Relaxed structures: Zr2FeBiTe2

Biaxial strain was applied to Zr2FeBiTe2 in the (001) plane. Positive strain is tensile. The atoms and the rest of the lattice relaxed, so that the only stress is the imposed one.

Zr2FeBiTe2 (P-4m2), -3% biaxial strain in the (001) plane, spin-polarized, relaxed in PBEsol (VASP):
{"group": "P-4m2", "cell": {"a": 3.82, "c": 8.828}, "sites": [["Bi", "1a", 0, 0, 0], ["Fe", "1b", 0.5, 0.5, 0], ["Te", "2g", 0, 0.5, 0.3795], ["Zr", "2g", 0, 0.5, 0.7416]]}

Zr2FeBiTe2 (P-4m2), -1.5% biaxial strain in the (001) plane, spin-polarized, relaxed in PBEsol (VASP):
{"group": "P-4m2", "cell": {"a": 3.879, "c": 8.698}, "sites": [["Bi", "1a", 0, 0, 0], ["Fe", "1b", 0.5, 0.5, 0], ["Te", "2g", 0, 0.5, 0.3779], ["Zr", "2g", 0, 0.5, 0.7403]]}

Zr2FeBiTe2 (P-4m2), +1.5% biaxial strain in the (001) plane, spin-polarized, relaxed in PBEsol (VASP):
{"group": "P-4m2", "cell": {"a": 3.998, "c": 8.46}, "sites": [["Bi", "1a", 0, 0, 0], ["Fe", "1b", 0.5, 0.5, 0], ["Te", "2g", 0, 0.5, 0.3729], ["Zr", "2g", 0, 0.5, 0.7393]]}

Zr2FeBiTe2 (P-4m2), +3% biaxial strain in the (001) plane, spin-polarized, relaxed in PBEsol (VASP):
{"group": "P-4m2", "cell": {"a": 4.057, "c": 8.354}, "sites": [["Bi", "1a", 0, 0, 0], ["Fe", "1b", 0.5, 0.5, 0], ["Te", "2g", 0, 0.5, 0.3704], ["Zr", "2g", 0, 0.5, 0.7392]]}

Zr2FeBiTe2 (P-4m2), +3% biaxial strain in the (001) plane, other dimensions held, spin-polarized, relaxed in PBEsol (VASP):
{"group": "P-4m2", "cell": {"a": 4.057, "c": 8.575}, "sites": [["Bi", "1a", 0, 0, 0], ["Fe", "1b", 0.5, 0.5, 0], ["Te", "2g", 0, 0.5, 0.372], ["Zr", "2g", 0, 0.5, 0.7402]]}
